Relaxed structures: CuAlSe2

Films of CuAlSe2 with (110) faces were cut to different thicknesses. Each has the bulk's composition, and bare surfaces. The in-plane lattice was held at the bulk's, and all atoms relaxed.

The (110) surface of CuAlSe2 (I-42d), 4.0 Å film, relaxed in PBE:
8
Lattice="6.8597 0 0 -2.211 6.4936 0 0 0 15.0087" pbc="T T F"
Se 0.8 4.138 6.045
Se 5.69 0.885 6.585
Al 1.597 6.044 7.212
Cu -1.057 3.543 7.335
Cu 2.373 3.543 7.673
Al -1.833 6.044 7.797
Se 2.26 0.885 8.424
Se 4.23 4.138 8.964

The (110) surface of CuAlSe2 (I-42d), 6.0 Å film, relaxed in PBE:
12
Lattice="6.8597 0 0 -2.211 6.4936 0 0 0 17.0052" pbc="T T F"
Se 1.146 4.083 6.182
Se 5.703 0.785 6.49
Cu -0.79 3.136 7.171
Al 1.479 6.164 7.193
Se 2.168 1.038 8.433
Al 6.815 0.032 8.503
Cu 1.662 3.721 8.503
Se 4.365 4.107 8.573
Al -0.709 3.107 9.813
Cu 1.426 6.231 9.834
Se 5.743 0.842 10.515
Se 1.153 4.093 10.823

The (110) surface of CuAlSe2 (I-42d), 8.0 Å film, relaxed in PBE:
16
Lattice="6.8597 0 0 -2.211 6.4936 0 0 0 19.0017" pbc="T T F"
Se 1.129 4.068 6.102
Se 5.685 0.747 6.491
Cu -0.769 3.072 7.056
Al 1.484 6.082 7.2
Cu 2.044 3.618 8.277
Al 6.815 0.055 8.49
Se 2.216 0.977 8.516
Se 4.525 4.108 8.529
Se 5.631 0.861 10.473
Al 5.71 3.302 10.512
Se 1.111 4.224 10.486
Cu 3.15 0.371 10.725
Al 2.59 2.835 11.802
Cu -1.875 6.318 11.946
Se 4.58 3.994 12.511
Se 2.235 0.821 12.9

The (110) surface of CuAlSe2 (I-42d), 10.0 Å film, relaxed in PBE:
20
Lattice="6.8597 0 0 -2.211 6.4936 0 0 0 20.9982" pbc="T T F"
Se 1.147 4.055 6.087
Se 5.694 0.756 6.552
Cu -0.735 3.089 7.098
Al 1.498 6.056 7.215
Cu 2.054 3.554 8.245
Al -0.01 0.05 8.522
Se 2.238 0.955 8.499
Se 4.51 4.111 8.529
Cu 3.359 0.05 10.499
Se 5.683 0.867 10.536
Al 5.67 3.307 10.499
Se 1.125 4.081 10.462
Se 2.142 0.82 12.499
Al 2.274 3.24 12.476
Se 4.535 4.146 12.469
Cu 6.482 0.157 12.753
Al 1.723 6.371 13.783
Cu -0.837 2.947 13.9
Se 1.233 4.106 14.446
Se 5.715 0.854 14.911
